Relaxed structures: Li2CoGeO4

A uniaxial stress strained Li2CoGeO4 along [010]. Positive strain is tensile. Indices refer to the conventional cell of the ordered crystal (P2/m). The atoms and the rest of the lattice relaxed, so that the only stress is the imposed one.

Li2CoGeO4 (P2/m), spin-polarized, relaxed in PBE (VASP):
{"group": "P2/m", "cell": {"a": 5.168, "b": 2.905, "c": 5.29, "beta": 111.61}, "sites": [["Co", "1e", 0.5, 0.5, 0], ["Ge", "1g", 0.5, 0, 0.5], ["Li", "1a", 0, 0, 0], ["Li", "1f", 0, 0.5, 0.5], ["O", "2m", 0.2863, 0, 0.7269], ["O", "2n", 0.2665, 0.5, 0.2719]]}

Li2CoGeO4 (P2/m), -1% uniaxial strain along [010], spin-polarized, relaxed in PBEsol (Quantum ESPRESSO):
{"group": "P2/m", "cell": {"a": 5.092, "b": 2.829, "c": 5.205, "beta": 110.83}, "sites": [["Co", "1e", 0.5, 0.5, 0], ["Ge", "1g", 0.5, 0, 0.5], ["Li", "1a", 0, 0, 0], ["Li", "1f", 0, 0.5, 0.5], ["O", "2m", 0.2813, 0, 0.7242], ["O", "2n", 0.2693, 0.5, 0.2704]]}

Li2CoGeO4 (P2/m), -1% uniaxial strain along [010], spin-polarized, relaxed in PBE (VASP):
{"group": "P2/m", "cell": {"a": 5.19, "b": 2.875, "c": 5.31, "beta": 111.98}, "sites": [["Co", "1e", 0.5, 0.5, 0], ["Ge", "1g", 0.5, 0, 0.5], ["Li", "1a", 0, 0, 0], ["Li", "1f", 0, 0.5, 0.5], ["O", "2m", 0.2864, 0, 0.725], ["O", "2n", 0.266, 0.5, 0.2706]]}

Li2CoGeO4 (P2/m), +1% uniaxial strain along [010], spin-polarized, relaxed in PBEsol (Quantum ESPRESSO):
{"group": "P2/m", "cell": {"a": 5.058, "b": 2.887, "c": 5.174, "beta": 110.36}, "sites": [["Co", "1e", 0.5, 0.5, 0], ["Ge", "1g", 0.5, 0, 0.5], ["Li", "1a", 0, 0, 0], ["Li", "1f", 0, 0.5, 0.5], ["O", "2m", 0.2816, 0, 0.7277], ["O", "2n", 0.2698, 0.5, 0.2727]]}

Li2CoGeO4 (P2/m), +1% uniaxial strain along [010], spin-polarized, relaxed in PBE (VASP):
{"group": "P2/m", "cell": {"a": 5.148, "b": 2.933, "c": 5.271, "beta": 111.25}, "sites": [["Co", "1e", 0.5, 0.5, 0], ["Ge", "1g", 0.5, 0, 0.5], ["Li", "1a", 0, 0, 0], ["Li", "1f", 0, 0.5, 0.5], ["O", "2m", 0.2861, 0, 0.7288], ["O", "2n", 0.2671, 0.5, 0.2731]]}

Li2CoGeO4 (P2/m), +2% uniaxial strain along [010], spin-polarized, relaxed in PBEsol (Quantum ESPRESSO):
{"group": "P2/m", "cell": {"a": 5.042, "b": 2.915, "c": 5.158, "beta": 110.11}, "sites": [["Co", "1e", 0.5, 0.5, 0], ["Ge", "1g", 0.5, 0, 0.5], ["Li", "1a", 0, 0, 0], ["Li", "1f", 0, 0.5, 0.5], ["O", "2m", 0.2818, 0, 0.7294], ["O", "2n", 0.2702, 0.5, 0.2737]]}

Li2CoGeO4 (P2/m), +2% uniaxial strain along [010], spin-polarized, relaxed in PBE (VASP):
{"group": "P2/m", "cell": {"a": 5.128, "b": 2.962, "c": 5.252, "beta": 110.86}, "sites": [["Co", "1e", 0.5, 0.5, 0], ["Ge", "1g", 0.5, 0, 0.5], ["Li", "1a", 0, 0, 0], ["Li", "1f", 0, 0.5, 0.5], ["O", "2m", 0.2859, 0, 0.7307], ["O", "2n", 0.2676, 0.5, 0.2744]]}

Li2CoGeO4 (P2/m), +2% uniaxial strain along [010], other dimensions held, spin-polarized, relaxed in PBEsol (Quantum ESPRESSO):
{"group": "P2/m", "cell": {"a": 5.075, "b": 2.915, "c": 5.189, "beta": 110.6}, "sites": [["Co", "1e", 0.5, 0.5, 0], ["Ge", "1g", 0.5, 0, 0.5], ["Li", "1a", 0, 0, 0], ["Li", "1f", 0, 0.5, 0.5], ["O", "2m", 0.2839, 0, 0.7281], ["O", "2n", 0.2703, 0.5, 0.273]]}

Li2CoGeO4 (P2/m), +2% uniaxial strain along [010], other dimensions held, spin-polarized, relaxed in PBE (VASP):
{"group": "P2/m", "cell": {"a": 5.168, "b": 2.962, "c": 5.291, "beta": 111.62}, "sites": [["Co", "1e", 0.5, 0.5, 0], ["Ge", "1g", 0.5, 0, 0.5], ["Li", "1a", 0, 0, 0], ["Li", "1f", 0, 0.5, 0.5], ["O", "2m", 0.2884, 0, 0.7286], ["O", "2n", 0.2674, 0.5, 0.273]]}
